Relaxed structures from a DFT study of Br on O's site in HfO2 (Pca21)

They can include metastable forms and reference structures, such as a clean host or a free molecule. Learned potentials proposed many of the starting structures, and made any amorphous part.

A periodic cell (BrHf64O127, charge +1), relaxed in r2SCAN:
192
Lattice="0 10.0601 10.1175 0 10.0601 -10.1175 -10.4923 10.0601 0" pbc="T T T"
O -1.214 10.22 -8.948
O -3.886 14.909 -8.868
O -6.474 15.298 -8.855
O -7.158 17.966 -8.275
O -1.991 13.065 -8.238
Hf -0.152 8.899 -7.601
Hf -2.813 11.277 -7.592
Hf -5.432 13.932 -7.584
Hf -8.042 16.267 -7.581
O -1.385 10.288 -6.365
O -4.054 14.925 -6.322
O -6.669 15.275 -6.324
O -9.193 19.89 -6.34
O -0.688 7.913 -5.793
O -3.323 12.239 -5.768
O -5.949 12.925 -5.77
O -3.386 17.323 -5.809
O -5.962 17.92 -5.768
O -0.706 13.048 -5.668
O -8.567 17.239 -5.75
O -8.486 22.245 -5.686
Hf -2.431 8.914 -5.077
Hf -5.073 11.242 -5.057
Hf -7.701 13.921 -5.059
Hf -10.325 16.273 -5.054
Hf -10.286 21.341 -5.076
Hf -2.473 13.911 -5.002
Hf -5.084 16.258 -5.034
Hf -7.698 18.91 -5.014
O -1.204 5.224 -3.789
O -3.826 9.875 -3.805
O -6.446 10.252 -3.789
O -1.201 10.278 -3.825
O -9.087 14.894 -3.791
O -3.843 14.916 -3.775
O -6.466 15.278 -3.784
O -1.204 15.29 -3.762
O -9.089 19.941 -3.803
O -3.825 19.937 -3.791
O -6.45 20.309 -3.77
O -9.057 24.976 -3.775
O -1.909 7.902 -3.268
O -7.17 12.916 -3.25
O -1.919 17.925 -3.284
O -4.544 12.239 -3.247
O -1.943 12.939 -3.204
O -9.787 17.268 -3.24
O -4.543 17.269 -3.237
O -7.17 17.942 -3.221
O -9.79 22.298 -3.243
O -7.15 22.989 -3.227
Hf -0.178 3.85 -2.527
Hf -2.778 6.217 -2.528
Hf -5.409 8.884 -2.528
Hf -0.172 8.912 -2.548
Hf -8.019 11.222 -2.549
Hf -2.795 11.232 -2.53
Hf -5.43 13.913 -2.515
Hf -0.171 13.92 -2.515
Hf -8.05 16.251 -2.522
Hf -2.803 16.262 -2.509
Hf -5.419 18.946 -2.508
Hf -8.039 21.295 -2.531
O -1.402 5.2 -1.26
O -4.031 9.873 -1.269
O -1.411 10.255 -1.284
O -9.286 14.891 -1.257
O -4.053 14.896 -1.256
O -6.678 15.267 -1.255
O -1.421 15.281 -1.25
O -9.28 19.935 -1.275
O -4.041 19.937 -1.261
O -6.663 20.315 -1.255
O -9.285 24.966 -1.259
O -6.657 10.249 -1.246
O -0.739 2.808 -0.736
O -3.32 7.201 -0.714
O -5.943 7.874 -0.735
O -0.71 7.903 -0.725
O -8.614 12.205 -0.729
O -3.333 12.234 -0.712
O -5.978 12.91 -0.716
O -0.706 12.925 -0.708
O -3.341 17.249 -0.711
O -8.58 17.264 -0.71
O -5.956 17.946 -0.707
O -0.71 17.946 -0.743
O -8.569 22.297 -0.722
O -3.328 22.289 -0.708
O -5.944 22.987 -0.707
O -8.555 27.3 -0.695
Hf -10.372 11.095 -0.237
Hf -2.474 3.859 0.006
Hf -5.083 6.178 -0.029
Hf -7.672 8.85 0.004
Hf -2.448 8.899 -0.001
Hf -5.05 11.241 -0.002
Hf -7.717 13.897 0.005
Hf -2.451 13.922 0.011
Hf -10.311 16.296 -0.028
Hf -5.09 16.254 0.014
Hf -2.472 18.927 0.008
Hf -7.696 18.956 0.002
Hf -10.313 21.303 -0.005
Hf -5.085 21.296 0.008
Hf -7.705 23.976 0.012
Hf -10.325 26.326 0.004
O -1.323 5.389 1.245
O -9.027 9.889 1.209
O -1.199 10.269 1.246
O -3.811 9.883 1.264
O -6.377 10.206 1.295
O -9.14 14.916 1.284
O -3.842 14.907 1.269
O -6.486 15.256 1.268
O -1.211 15.29 1.27
O -9.078 19.935 1.255
O -3.832 19.944 1.265
O -6.458 20.308 1.267
O -9.085 24.968 1.269
O -4.566 7.208 1.765
O -4.542 12.24 1.812
O -7.171 12.863 1.806
O -1.918 12.935 1.817
O -9.815 17.256 1.833
O -4.546 17.268 1.808
O -7.17 17.952 1.816
O -1.914 17.953 1.811
O -9.783 22.301 1.808
O -4.554 22.295 1.82
O -7.167 22.986 1.812
O -9.78 27.339 1.809
O -1.951 7.952 1.854
Br -9.981 12.151 2.057
Hf -2.893 6.277 2.514
Hf -0.173 8.912 2.528
Hf -2.785 11.249 2.525
Hf -5.421 13.92 2.541
Hf -0.168 13.925 2.533
Hf -8.04 16.286 2.547
Hf -2.797 16.272 2.534
Hf -5.41 18.956 2.534
Hf -8.044 21.299 2.531
Hf -0.348 4.292 2.645
Hf -5.36 8.851 2.568
Hf -7.778 11.09 2.59
O -4.006 9.892 3.797
O -1.4 10.275 3.776
O -4.046 14.914 3.793
O -9.318 14.98 3.837
O -6.679 15.267 3.798
O -1.416 15.295 3.796
O -9.276 19.949 3.773
O -4.019 19.957 3.78
O -6.649 20.32 3.793
O -9.291 24.971 3.795
O -1.498 5.375 3.869
O -6.556 10.196 3.867
O -3.319 12.243 4.347
O -5.941 12.901 4.33
O -0.697 12.935 4.346
O -3.32 17.281 4.338
O -5.938 17.954 4.336
O -8.573 22.3 4.342
O -0.685 7.939 4.375
O -8.566 17.291 4.353
Hf -2.449 8.911 5.04
Hf -10.317 21.301 5.049
Hf -5.041 11.242 5.089
Hf -7.688 13.911 5.094
Hf -2.444 13.931 5.06
Hf -10.311 16.336 5.146
Hf -5.062 16.276 5.068
Hf -7.682 18.963 5.056
O -1.218 10.256 6.294
O -3.819 14.913 6.322
O -6.435 15.279 6.328
O -9.076 19.936 6.285
O -4.536 12.239 6.879
O -1.919 12.922 6.861
O -9.76 17.261 6.903
O -4.529 17.264 6.876
O -7.155 17.949 6.867
O -9.798 22.265 6.896
Hf -0.201 8.861 7.529
Hf -2.81 11.251 7.577
Hf -5.412 13.922 7.597
Hf -8.011 16.26 7.608
O -1.429 10.205 8.779
O -4.023 14.899 8.842
O -9.261 19.851 8.765
O -6.648 15.27 8.854

A periodic cell (BrHf64O127, charge -1), relaxed in r2SCAN:
192
Lattice="0 10.0601 10.1175 0 10.0601 -10.1175 -10.4923 10.0601 0" pbc="T T T"
O -1.189 10.216 -8.938
O -3.881 14.902 -8.861
O -6.463 15.303 -8.851
O -2.009 13.068 -8.251
O -7.15 17.963 -8.276
Hf -0.148 8.905 -7.598
Hf -2.789 11.299 -7.596
Hf -5.422 13.928 -7.587
Hf -8.034 16.264 -7.582
O -1.374 10.285 -6.362
O -4.071 14.924 -6.318
O -6.67 15.264 -6.328
O -9.193 19.874 -6.342
O -1.549 15.376 -6.194
O -0.69 7.905 -5.805
O -3.319 12.232 -5.765
O -5.948 12.911 -5.775
O -8.56 17.233 -5.753
O -3.376 17.315 -5.795
O -5.961 17.905 -5.784
O -0.685 13.029 -5.599
O -8.438 22.171 -5.645
Hf -2.429 8.912 -5.085
Hf -5.062 11.228 -5.055
Hf -7.695 13.906 -5.063
Hf -10.329 16.266 -5.066
Hf -10.265 21.35 -5.056
Hf -2.459 13.887 -4.978
Hf -5.075 16.26 -5.027
Hf -7.695 18.908 -5.015
O -1.202 5.212 -3.796
O -3.824 9.864 -3.795
O -6.441 10.255 -3.769
O -1.201 10.271 -3.818
O -9.097 14.866 -3.813
O -3.842 14.908 -3.771
O -6.456 15.252 -3.804
O -9.081 19.913 -3.784
O -3.832 19.937 -3.771
O -1.205 15.29 -3.748
O -6.446 20.292 -3.747
O -9.055 24.96 -3.744
O -1.916 7.888 -3.298
O -9.792 17.254 -3.284
O -7.145 17.906 -3.267
O -4.537 12.232 -3.246
O -7.167 12.909 -3.248
O -1.944 12.934 -3.163
O -4.546 17.262 -3.223
O -1.945 17.945 -3.234
O -9.787 22.278 -3.219
O -7.14 22.959 -3.183
Hf -0.17 8.898 -2.554
Hf -8.04 16.223 -2.579
Hf -0.182 3.832 -2.533
Hf -2.773 6.215 -2.524
Hf -5.402 8.874 -2.517
Hf -8.023 11.224 -2.533
Hf -2.79 11.217 -2.517
Hf -5.421 13.907 -2.516
Hf -0.157 13.922 -2.519
Hf -2.79 16.251 -2.508
Hf -5.452 18.925 -2.459
Hf -8.04 21.263 -2.486
O -1.398 5.179 -1.278
O -4.031 9.866 -1.252
O -1.426 10.249 -1.267
O -9.271 14.86 -1.277
O -4.043 14.882 -1.251
O -6.672 15.251 -1.283
O -6.656 10.245 -1.234
O -1.412 15.281 -1.238
O -9.332 19.925 -1.25
O -4.054 19.928 -1.247
O -6.709 20.262 -1.204
O -9.286 24.971 -1.245
O -8.562 17.249 -0.883
O -0.753 7.86 -0.81
O -0.733 2.797 -0.736
O -3.32 7.198 -0.708
O -5.936 7.877 -0.715
O -8.602 12.2 -0.714
O -3.333 12.227 -0.703
O -5.973 12.897 -0.72
O -0.694 12.927 -0.689
O -3.334 17.242 -0.704
O -5.976 17.917 -0.672
O -0.697 17.944 -0.733
O -8.572 22.311 -0.721
O -3.33 22.283 -0.695
O -5.938 22.974 -0.688
O -8.552 27.301 -0.687
Hf -10.36 11.092 -0.227
Hf -10.281 16.304 -0.09
Hf -2.452 3.848 0.022
Hf -5.072 6.177 -0.026
Hf -7.67 8.853 0.008
Hf -2.42 8.889 0.011
Hf -5.046 11.239 0.017
Hf -7.7 13.91 0.01
Hf -2.434 13.91 0.009
Hf -5.088 16.238 0.021
Hf -2.465 18.922 0.01
Hf -10.3 21.295 0.037
Hf -5.104 21.264 0.031
Hf -7.703 23.976 0.008
Hf -10.319 26.326 0.012
Hf -7.789 18.831 0.135
O -1.296 5.429 1.225
O -9.018 9.903 1.218
O -6.457 15.208 1.232
O -8.987 20.092 1.248
O -3.79 9.868 1.277
O -6.369 10.201 1.31
O -1.152 10.204 1.272
O -3.821 14.896 1.274
O -9.144 14.985 1.265
O -1.202 15.283 1.277
O -3.799 19.945 1.274
O -6.414 20.277 1.31
O -9.072 24.975 1.269
O -9.553 17.612 1.384
O -4.54 7.201 1.774
O -4.533 12.234 1.82
O -7.169 12.858 1.812
O -1.909 12.912 1.818
O -4.525 17.254 1.81
O -1.9 17.946 1.807
O -9.773 22.333 1.838
O -4.563 22.281 1.837
O -7.16 22.996 1.809
O -9.771 27.343 1.814
O -1.91 7.912 1.876
O -7.123 17.926 1.902
Br -9.98 12.219 2.073
Hf -2.874 6.24 2.527
Hf -2.767 11.23 2.54
Hf -5.419 13.936 2.537
Hf -0.163 13.924 2.543
Hf -2.786 16.265 2.533
Hf -5.352 8.839 2.571
Hf -0.158 8.78 2.602
Hf -7.794 11.1 2.608
Hf -8.2 16.299 2.637
Hf -5.39 18.933 2.556
Hf -8.008 21.314 2.551
Hf -0.249 4.425 2.691
O -4.007 9.879 3.807
O -1.393 10.273 3.793
O -4.017 14.893 3.796
O -6.62 15.29 3.793
O -1.411 15.289 3.801
O -9.253 19.922 3.773
O -4.001 19.953 3.792
O -6.629 20.325 3.822
O -9.281 24.964 3.788
O -6.551 10.181 3.868
O -9.135 14.729 3.933
O -5.925 12.887 4.326
O -3.32 17.276 4.328
O -3.311 12.224 4.359
O -0.691 12.93 4.359
O -8.54 17.284 4.414
O -5.907 17.977 4.394
O -8.575 22.287 4.367
O -0.697 7.974 4.466
Hf -10.285 16.275 5.044
Hf -10.319 21.275 5.044
Hf -2.455 8.915 5.07
Hf -5.04 11.227 5.101
Hf -7.646 13.889 5.105
Hf -2.443 13.92 5.064
Hf -5.063 16.257 5.059
Hf -7.661 18.972 5.081
O -1.218 10.26 6.314
O -3.815 14.91 6.325
O -6.432 15.269 6.335
O -9.069 19.939 6.292
O -4.531 12.239 6.882
O -1.925 12.914 6.869
O -9.751 17.27 6.888
O -4.532 17.251 6.894
O -7.149 17.955 6.896
O -9.799 22.25 6.906
Hf -0.193 8.839 7.527
Hf -2.809 11.246 7.598
Hf -5.413 13.912 7.615
Hf -8.036 16.263 7.601
O -1.431 10.202 8.797
O -4.021 14.896 8.85
O -9.258 19.844 8.774
O -6.649 15.269 8.857

A periodic cell (BrHf64O127, charge -3), relaxed in r2SCAN:
192
Lattice="0 10.0601 10.1175 0 10.0601 -10.1175 -10.4923 10.0601 0" pbc="T T T"
O -1.236 10.197 -8.933
O -3.901 14.896 -8.851
O -9.013 19.933 -8.862
O -6.474 15.283 -8.841
O -2.044 13.062 -8.225
O -7.152 17.93 -8.244
Hf -0.155 8.903 -7.614
Hf -2.795 11.274 -7.612
Hf -5.466 13.904 -7.553
Hf -8.05 16.232 -7.551
O -1.387 10.278 -6.361
O -4.099 14.912 -6.315
O -6.735 15.202 -6.294
O -9.218 19.872 -6.33
O -1.566 15.365 -6.194
O -0.7 7.899 -5.802
O -3.326 12.214 -5.769
O -5.976 12.878 -5.752
O -8.58 17.237 -5.765
O -3.391 17.306 -5.8
O -5.969 17.884 -5.779
O -0.69 13.025 -5.604
O -8.451 22.165 -5.647
Hf -2.431 8.893 -5.095
Hf -5.08 11.203 -5.061
Hf -10.276 21.341 -5.066
Hf -7.803 13.779 -4.954
Hf -2.475 13.871 -4.989
Hf -10.339 16.249 -5.037
Hf -5.105 16.224 -5.019
Hf -7.712 18.894 -5.026
O -1.187 5.152 -3.79
O -3.819 9.849 -3.8
O -6.435 10.203 -3.819
O -1.207 10.257 -3.824
O -3.829 14.905 -3.774
O -9.041 15.001 -3.824
O -6.433 15.221 -3.777
O -1.206 15.285 -3.756
O -9.08 19.917 -3.792
O -3.836 19.918 -3.774
O -6.447 20.29 -3.751
O -9.061 24.963 -3.734
O -1.921 7.861 -3.306
O -4.533 12.213 -3.255
O -9.792 17.288 -3.276
O -7.145 17.907 -3.278
O -1.925 17.958 -3.257
O -7.141 12.883 -3.179
O -1.947 12.923 -3.18
O -4.549 17.252 -3.227
O -9.793 22.274 -3.225
O -7.143 22.952 -3.19
Hf -0.18 8.89 -2.559
Hf -8.019 16.228 -2.57
Hf -0.17 3.673 -2.462
Hf -2.766 6.187 -2.526
Hf -5.422 8.883 -2.531
Hf -8.232 11.25 -2.463
Hf -2.796 11.208 -2.532
Hf -5.421 13.876 -2.505
Hf -0.164 13.923 -2.533
Hf -2.776 16.268 -2.525
Hf -5.45 18.919 -2.474
Hf -8.042 21.257 -2.501
O -1.4 5.181 -1.273
O -4.023 9.841 -1.264
O -1.436 10.239 -1.279
O -9.259 14.83 -1.278
O -4.033 14.873 -1.256
O -6.658 15.257 -1.267
O -1.418 15.273 -1.253
O -9.335 19.914 -1.271
O -4.081 19.924 -1.251
O -1.489 20.192 -1.306
O -6.631 10.258 -1.247
O -6.723 20.244 -1.221
O -9.298 24.942 -1.243
O -8.581 17.23 -0.868
O -0.759 7.856 -0.806
O -0.762 2.837 -0.655
O -3.325 7.172 -0.708
O -5.933 7.86 -0.723
O -8.571 12.211 -0.657
O -3.346 12.211 -0.721
O -5.951 12.917 -0.674
O -0.714 12.914 -0.722
O -3.345 17.231 -0.716
O -5.982 17.899 -0.688
O -0.704 17.922 -0.71
O -8.577 22.294 -0.734
O -3.332 22.268 -0.691
O -5.947 22.957 -0.718
O -8.518 27.224 -0.637
Hf -10.328 11.088 -0.302
Hf -10.304 16.268 -0.1
Hf -2.466 3.845 0.041
Hf -5.085 6.158 -0.024
Hf -7.655 8.84 0.012
Hf -2.443 8.873 -0.004
Hf -5.069 11.214 -0.007
Hf -7.691 13.924 0.032
Hf -2.449 13.902 -0.015
Hf -5.088 16.217 0.009
Hf -2.474 18.9 0.029
Hf -10.323 21.289 -0.003
Hf -5.108 21.264 0.023
Hf -7.712 23.972 -0.004
Hf -10.319 26.329 0.015
Hf -7.792 18.813 0.107
O -1.304 5.412 1.238
O -1.174 10.196 1.24
O -6.453 15.201 1.242
O -9.038 20.039 1.219
O -3.802 9.864 1.267
O -6.383 10.19 1.31
O -3.828 14.879 1.271
O -9.15 14.971 1.272
O -1.214 15.265 1.266
O -3.836 19.922 1.269
O -6.433 20.247 1.274
O -9.075 24.945 1.282
O -9.597 17.566 1.401
O -7.149 22.955 1.748
O -4.549 7.197 1.767
O -4.555 12.215 1.824
O -7.183 12.857 1.841
O -1.931 12.892 1.772
O -4.537 17.237 1.803
O -1.914 17.921 1.824
O -9.794 22.315 1.767
O -4.583 22.263 1.84
O -9.789 27.32 1.824
O -1.935 7.901 1.859
O -7.148 17.913 1.883
Br -10.014 12.201 2.034
Hf -2.887 6.23 2.53
Hf -0.181 8.796 2.549
Hf -2.793 11.235 2.528
Hf -5.428 13.918 2.541
Hf -0.171 13.906 2.515
Hf -2.796 16.243 2.534
Hf -5.407 18.915 2.544
Hf -8.006 21.277 2.47
Hf -5.373 8.825 2.574
Hf -7.826 11.09 2.606
Hf -0.251 4.402 2.708
Hf -8.225 16.291 2.651
O -1.412 10.254 3.749
O -9.256 19.887 3.742
O -4.024 9.872 3.805
O -4.029 14.877 3.8
O -6.627 15.276 3.795
O -1.437 15.278 3.799
O -4.011 19.927 3.784
O -6.642 20.301 3.78
O -9.348 24.948 3.802
O -6.573 10.168 3.868
O -9.143 14.715 3.949
O -8.573 22.27 4.161
O -5.931 12.876 4.339
O -0.753 12.886 4.258
O -3.334 17.261 4.326
O -0.71 7.964 4.419
O -3.326 12.215 4.356
O -8.543 17.273 4.428
O -5.927 17.957 4.377
Hf -10.305 21.282 4.951
Hf -2.45 8.901 5.056
Hf -5.045 11.216 5.101
Hf -7.651 13.887 5.105
Hf -2.431 13.911 5.062
Hf -10.292 16.293 5.056
Hf -5.073 16.252 5.063
Hf -7.668 18.98 5.085
O -1.23 10.302 6.265
O -3.811 14.891 6.325
O -6.435 15.258 6.335
O -9.128 19.966 6.279
O -9.553 22.584 6.413
O -4.521 12.228 6.88
O -1.896 12.868 6.867
O -4.537 17.241 6.888
O -9.753 17.3 6.903
O -7.157 17.944 6.892
Hf -0.172 8.947 7.541
Hf -2.804 11.21 7.596
Hf -5.415 13.902 7.606
Hf -8.062 16.277 7.613
O -4.028 14.878 8.849
O -6.647 15.252 8.853
O -9.145 19.657 8.868

A periodic cell (BrHf64O127, charge -2, atomic moments summing to 0.8 μB), relaxed in r2SCAN:
192
Lattice="0 10.0601 10.1175 0 10.0601 -10.1175 -10.4923 10.0601 0" pbc="T T T"
O -1.188 10.229 -8.933
O -3.895 14.895 -8.865
O -6.472 15.316 -8.852
O -7.16 17.975 -8.275
O -2.048 13.045 -8.246
Hf -0.145 8.922 -7.596
Hf -2.797 11.301 -7.593
Hf -5.432 13.935 -7.589
Hf -8.038 16.275 -7.582
O -1.373 10.301 -6.36
O -4.116 14.932 -6.318
O -6.688 15.27 -6.328
O -9.196 19.883 -6.336
O -1.666 15.431 -6.174
O -0.691 7.917 -5.803
O -3.319 12.238 -5.757
O -5.956 12.913 -5.771
O -8.569 17.244 -5.754
O -3.415 17.351 -5.801
O -5.978 17.914 -5.792
O -0.673 13.069 -5.574
O -8.428 22.17 -5.624
Hf -2.424 8.926 -5.082
Hf -5.063 11.237 -5.053
Hf -7.699 13.915 -5.064
Hf -10.329 16.276 -5.066
Hf -10.261 21.372 -5.052
Hf -2.478 13.908 -4.978
Hf -5.083 16.275 -5.033
Hf -7.698 18.923 -5.019
O -1.202 5.22 -3.792
O -3.824 9.871 -3.792
O -6.439 10.265 -3.765
O -1.202 10.275 -3.815
O -9.1 14.874 -3.813
O -3.853 14.919 -3.771
O -6.462 15.26 -3.803
O -9.081 19.917 -3.778
O -3.828 19.945 -3.77
O -9.067 24.932 -3.759
O -1.22 15.289 -3.739
O -6.446 20.297 -3.746
O -1.916 7.895 -3.294
O -9.794 17.263 -3.283
O -7.149 17.913 -3.269
O -4.54 12.242 -3.244
O -7.171 12.916 -3.245
O -1.949 12.938 -3.159
O -4.55 17.267 -3.218
O -1.947 17.951 -3.23
O -9.795 22.274 -3.204
O -7.129 22.963 -3.165
Hf -8.045 16.232 -2.573
Hf -0.182 3.839 -2.531
Hf -2.771 6.22 -2.515
Hf -5.406 8.879 -2.514
Hf -0.171 8.904 -2.546
Hf -8.022 11.229 -2.532
Hf -2.79 11.225 -2.516
Hf -5.429 13.914 -2.514
Hf -0.16 13.933 -2.531
Hf -2.787 16.256 -2.512
Hf -5.451 18.931 -2.462
Hf -8.039 21.274 -2.484
O -1.394 5.182 -1.275
O -4.034 9.875 -1.253
O -1.428 10.253 -1.263
O -9.275 14.865 -1.28
O -4.042 14.887 -1.253
O -6.675 15.258 -1.279
O -6.658 10.254 -1.23
O -1.411 15.292 -1.234
O -9.333 19.934 -1.246
O -4.054 19.932 -1.246
O -6.707 20.27 -1.204
O -9.286 24.976 -1.249
O -8.567 17.256 -0.881
O -0.752 7.865 -0.798
O -0.729 2.798 -0.741
O -3.321 7.206 -0.705
O -5.937 7.888 -0.711
O -8.596 12.207 -0.714
O -3.329 12.233 -0.701
O -5.971 12.904 -0.721
O -0.693 12.936 -0.683
O -3.329 17.251 -0.7
O -5.97 17.921 -0.675
O -0.695 17.954 -0.724
O -8.569 22.317 -0.716
O -3.33 22.291 -0.69
O -5.937 22.988 -0.676
O -8.545 27.303 -0.676
Hf -10.354 11.103 -0.215
Hf -10.289 16.29 -0.066
Hf -2.432 3.848 0.048
Hf -5.074 6.184 -0.024
Hf -7.672 8.862 0.013
Hf -2.421 8.89 0.019
Hf -5.05 11.246 0.017
Hf -7.707 13.922 0.021
Hf -2.43 13.914 0.008
Hf -5.079 16.245 0.02
Hf -2.461 18.931 0.011
Hf -10.3 21.305 0.04
Hf -5.103 21.273 0.033
Hf -7.705 23.989 0.007
Hf -10.317 26.334 0.008
Hf -7.79 18.832 0.142
O -1.307 5.443 1.234
O -9.025 9.917 1.223
O -9.115 15.017 1.244
O -6.438 15.21 1.23
O -8.986 20.101 1.247
O -3.79 9.88 1.276
O -6.374 10.215 1.31
O -1.156 10.218 1.277
O -3.81 14.907 1.273
O -1.199 15.293 1.28
O -3.804 19.945 1.271
O -6.413 20.286 1.313
O -9.078 24.985 1.269
O -9.543 17.625 1.394
O -4.557 7.209 1.769
O -4.524 12.241 1.815
O -7.152 12.866 1.813
O -1.909 12.924 1.823
O -4.515 17.258 1.813
O -1.898 17.958 1.81
O -9.776 22.34 1.84
O -4.587 22.274 1.85
O -7.174 23.007 1.811
O -9.775 27.353 1.815
O -1.923 7.928 1.88
O -7.1 17.935 1.892
Br -9.986 12.271 2.062
Hf -2.872 6.228 2.519
Hf -2.768 11.239 2.541
Hf -5.398 13.948 2.535
Hf -0.161 13.931 2.543
Hf -2.774 16.273 2.533
Hf -0.167 8.776 2.612
Hf -5.355 8.852 2.57
Hf -7.805 11.118 2.617
Hf -8.171 16.292 2.635
Hf -5.385 18.939 2.559
Hf -8.008 21.318 2.554
Hf -0.227 4.465 2.787
O -4.008 9.897 3.804
O -1.395 10.286 3.8
O -3.977 14.889 3.796
O -6.527 15.336 3.793
O -1.397 15.303 3.803
O -9.258 19.939 3.774
O -4.001 19.957 3.8
O -6.628 20.329 3.823
O -9.285 24.972 3.789
O -6.552 10.197 3.872
O -8.956 14.712 3.855
O -5.905 12.894 4.323
O -3.309 17.285 4.329
O -3.302 12.229 4.368
O -0.69 12.938 4.362
O -8.549 17.31 4.389
O -5.895 17.995 4.406
O -8.577 22.295 4.369
O -0.699 7.976 4.456
Hf -10.295 16.22 4.973
Hf -10.319 21.28 5.048
Hf -2.451 8.91 5.069
Hf -5.032 11.23 5.107
Hf -7.6 13.905 5.099
Hf -2.436 13.929 5.063
Hf -5.043 16.265 5.054
Hf -7.664 18.968 5.081
O -1.212 10.265 6.317
O -3.81 14.918 6.327
O -6.427 15.277 6.339
O -9.069 19.94 6.293
O -4.526 12.248 6.889
O -1.923 12.918 6.87
O -9.75 17.256 6.922
O -4.527 17.26 6.903
O -7.15 17.959 6.899
O -9.796 22.257 6.909
Hf -0.185 8.831 7.528
Hf -2.807 11.249 7.603
Hf -5.409 13.921 7.626
Hf -8.054 16.263 7.588
O -1.428 10.21 8.805
O -9.255 19.852 8.779
O -4.016 14.906 8.852
O -6.651 15.276 8.857
